Relaxed structures: MgPd14In

One point defect at a time was put into MgPd14In: Pd vacancy (site 3 of 5); Pd vacancy (site 4 of 5); In-on-Pd antisite (site 4 of 5). The perfect cell has 32 atoms. Its lattice was held, and the atoms relaxed.

MgPd14In (P4/mmm), relaxed in r2SCAN:
{"group": "P4/mmm", "cell": {"a": 5.546, "c": 7.927}, "sites": [["In", "1c", 0.5, 0.5, 0], ["Mg", "1a", 0, 0, 0], ["Pd", "1b", 0, 0, 0.5], ["Pd", "1d", 0.5, 0.5, 0.5], ["Pd", "2e", 0, 0.5, 0.5], ["Pd", "2f", 0, 0.5, 0], ["Pd", "8r", 0.2488, 0.2488, 0.2507]]}

MgPd14In (P4/mmm), relaxed in PBEsol:
{"group": "P4/mmm", "cell": {"a": 5.504, "c": 7.864}, "sites": [["In", "1c", 0.5, 0.5, 0], ["Mg", "1a", 0, 0, 0], ["Pd", "1b", 0, 0, 0.5], ["Pd", "1d", 0.5, 0.5, 0.5], ["Pd", "2e", 0, 0.5, 0.5], ["Pd", "2f", 0, 0.5, 0], ["Pd", "8r", 0.2489, 0.2489, 0.2519]]}

A neutral Pd vacancy (site 3 of 5) in MgPd14In (P4/mmm), 32-atom cell, relaxed in r2SCAN:
{"group": "Fmmm", "cell": {"a": 11.091, "b": 11.091, "c": 15.855}, "sites": [["In", "8c", 0, 0.25, 0.25], ["Mg", "8d", 0.25, 0, 0.25], ["Pd", "4b", 0, 0, 0.5], ["Pd", "8e", 0.25, 0.25, 0], ["Pd", "8f", 0.25, 0.25, 0.25], ["Pd", "8g", 0.2487, 0, 0], ["Pd", "8h", 0, 0.2487, 0], ["Pd", "8i", 0, 0, 0.2497], ["Pd", "32p", 0.1234, 0.1225, 0.1224], ["Pd", "32p", 0.1263, 0.1251, 0.3757]]}

A neutral Pd vacancy (site 3 of 5) in MgPd14In (P4/mmm), 32-atom cell, relaxed in PBEsol:
{"group": "Fmmm", "cell": {"a": 11.009, "b": 11.009, "c": 15.729}, "sites": [["In", "8c", 0, 0.25, 0.25], ["Mg", "8d", 0.25, 0, 0.25], ["Pd", "4b", 0, 0, 0.5], ["Pd", "8e", 0.25, 0.25, 0], ["Pd", "8f", 0.25, 0.25, 0.25], ["Pd", "8g", 0.2488, 0, 0], ["Pd", "8h", 0, 0.2486, 0], ["Pd", "8i", 0, 0, 0.2496], ["Pd", "32p", 0.1234, 0.1226, 0.1217], ["Pd", "32p", 0.1262, 0.1251, 0.3763]]}

A neutral Pd vacancy (site 4 of 5) in MgPd14In (P4/mmm), 32-atom cell, relaxed in r2SCAN:
{"group": "Fmmm", "cell": {"a": 11.091, "b": 11.091, "c": 15.855}, "sites": [["In", "8h", 0, 0.241, 0], ["Mg", "8g", 0.2434, 0, 0], ["Pd", "4b", 0, 0, 0.5], ["Pd", "8c", 0, 0.25, 0.25], ["Pd", "8d", 0.25, 0, 0.25], ["Pd", "8e", 0.25, 0.25, 0], ["Pd", "8f", 0.25, 0.25, 0.25], ["Pd", "8i", 0, 0, 0.2515], ["Pd", "32p", 0.1238, 0.1226, 0.1249], ["Pd", "32p", 0.1262, 0.1253, 0.3759]]}

A neutral Pd vacancy (site 4 of 5) in MgPd14In (P4/mmm), 32-atom cell, relaxed in PBEsol:
{"group": "Fmmm", "cell": {"a": 11.009, "b": 11.009, "c": 15.729}, "sites": [["In", "8h", 0, 0.2405, 0], ["Mg", "8g", 0.2426, 0, 0], ["Pd", "4b", 0, 0, 0.5], ["Pd", "8c", 0, 0.25, 0.25], ["Pd", "8d", 0.25, 0, 0.25], ["Pd", "8e", 0.25, 0.25, 0], ["Pd", "8f", 0.25, 0.25, 0.25], ["Pd", "8i", 0, 0, 0.2515], ["Pd", "32p", 0.1241, 0.1229, 0.126], ["Pd", "32p", 0.1261, 0.1252, 0.3754]]}

A neutral In-on-Pd antisite (site 4 of 5) in MgPd14In (P4/mmm), 32-atom cell, relaxed in r2SCAN:
{"group": "Fmmm", "cell": {"a": 11.091, "b": 11.091, "c": 15.855}, "sites": [["In", "4a", 0, 0, 0], ["In", "8h", 0, 0.2381, 0.5], ["Mg", "8g", 0.2377, 0, 0.5], ["Pd", "4b", 0, 0, 0.5], ["Pd", "8c", 0, 0.25, 0.25], ["Pd", "8d", 0.25, 0, 0.25], ["Pd", "8e", 0.25, 0.25, 0], ["Pd", "8f", 0.25, 0.25, 0.25], ["Pd", "8i", 0, 0, 0.2482], ["Pd", "32p", 0.1253, 0.1244, 0.1225], ["Pd", "32p", 0.1259, 0.1243, 0.3729]]}

A neutral In-on-Pd antisite (site 4 of 5) in MgPd14In (P4/mmm), 32-atom cell, relaxed in PBEsol:
{"group": "Fmmm", "cell": {"a": 11.009, "b": 11.009, "c": 15.729}, "sites": [["In", "4a", 0, 0, 0], ["In", "8h", 0, 0.239, 0.5], ["Mg", "8g", 0.2385, 0, 0.5], ["Pd", "4b", 0, 0, 0.5], ["Pd", "8c", 0, 0.25, 0.25], ["Pd", "8d", 0.25, 0, 0.25], ["Pd", "8e", 0.25, 0.25, 0], ["Pd", "8f", 0.25, 0.25, 0.25], ["Pd", "8i", 0, 0, 0.2484], ["Pd", "32p", 0.1254, 0.1247, 0.1236], ["Pd", "32p", 0.1258, 0.1243, 0.3724]]}
